Relaxed structures: InSb

The outermost plane of Sb on both faces of a (110) film of InSb was replaced by N, P or As. The film has 8 atoms in its cell. They relaxed, at the in-plane lattice that an earlier step gave it.

A (110) film of InSb, about 9 Å thick, relaxed in PBEsol (Quantum ESPRESSO):
8
Lattice="6.4962 0 0 0 4.5935 0 0 0 19.9174" pbc="T T F"
Sb 4.905 0 6.169
In 3.576 2.297 7.095
In 6.307 0 8.629
Sb 1.452 2.297 8.917
Sb 4.7 0 11
In 3.059 2.297 11.289
In 0.328 0 12.822
Sb 1.657 2.297 13.749

A (110) film of InSb, about 9 Å thick, relaxed in PBEsol+D3(BJ) (SIESTA):
8
Lattice="6.4962 0 0 0 4.5935 0 0 0 19.9174" pbc="T T F"
Sb 4.916 0 6.158
In 3.574 2.297 7.105
In 6.306 0 8.626
Sb 1.446 2.297 8.932
Sb 4.694 0 10.985
In 3.058 2.297 11.292
In 0.326 0 12.813
Sb 1.667 2.297 13.76

A (110) film of InSb, about 9 Å thick, with N for the outermost Sb, relaxed in PBEsol (Quantum ESPRESSO):
8
Lattice="6.4962 0 0 0 4.5935 0 0 0 20.5435" pbc="T T F"
In 4.017 2.297 7.608
N 4.48 0 7.761
In 6.231 0 8.957
Sb 1.512 2.297 9.045
Sb 4.76 0 11.498
In 2.983 2.297 11.586
N 1.232 2.297 12.783
In 0.769 0 12.935

A (110) film of InSb, about 9 Å thick, with N for the outermost Sb, relaxed in PBEsol+D3(BJ) (SIESTA):
8
Lattice="6.4962 0 0 0 4.5935 0 0 0 20.5435" pbc="T T F"
In 4.021 2.297 7.57
N 4.45 0 7.786
In 6.241 0 8.98
Sb 1.529 2.297 9.039
Sb 4.777 0 11.504
In 2.992 2.297 11.563
N 1.202 2.297 12.758
In 0.773 0 12.974

A (110) film of InSb, about 9 Å thick, with P for the outermost Sb, relaxed in PBEsol (Quantum ESPRESSO):
8
Lattice="6.4962 0 0 0 4.5935 0 0 0 20.5435" pbc="T T F"
P 4.826 0 6.885
In 3.716 2.297 7.498
In 6.266 0 8.984
Sb 1.433 2.297 9.149
Sb 4.681 0 11.394
In 3.018 2.297 11.56
In 0.468 0 13.046
P 1.578 2.297 13.659

A (110) film of InSb, about 9 Å thick, with P for the outermost Sb, relaxed in PBEsol+D3(BJ) (SIESTA):
8
Lattice="6.4962 0 0 0 4.5935 0 0 0 20.5435" pbc="T T F"
P 4.838 0 6.855
In 3.712 2.297 7.503
In 6.262 0 8.979
Sb 1.429 2.297 9.165
Sb 4.677 0 11.378
In 3.014 2.297 11.564
In 0.464 0 13.04
P 1.59 2.297 13.688

A (110) film of InSb, about 9 Å thick, with As for the outermost Sb, relaxed in PBEsol (Quantum ESPRESSO):
8
Lattice="6.4962 0 0 0 4.5935 0 0 0 20.5435" pbc="T T F"
As 4.861 0 6.736
In 3.671 2.297 7.465
In 6.273 0 8.974
Sb 1.436 2.297 9.174
Sb 4.684 0 11.369
In 3.025 2.297 11.569
In 0.423 0 13.079
As 1.613 2.297 13.807

A (110) film of InSb, about 9 Å thick, with As for the outermost Sb, relaxed in PBEsol+D3(BJ) (SIESTA):
8
Lattice="6.4962 0 0 0 4.5935 0 0 0 20.5435" pbc="T T F"
As 4.872 0 6.715
In 3.667 2.297 7.467
In 6.27 0 8.972
Sb 1.432 2.297 9.187
Sb 4.68 0 11.356
In 3.022 2.297 11.572
In 0.419 0 13.077
As 1.623 2.297 13.829
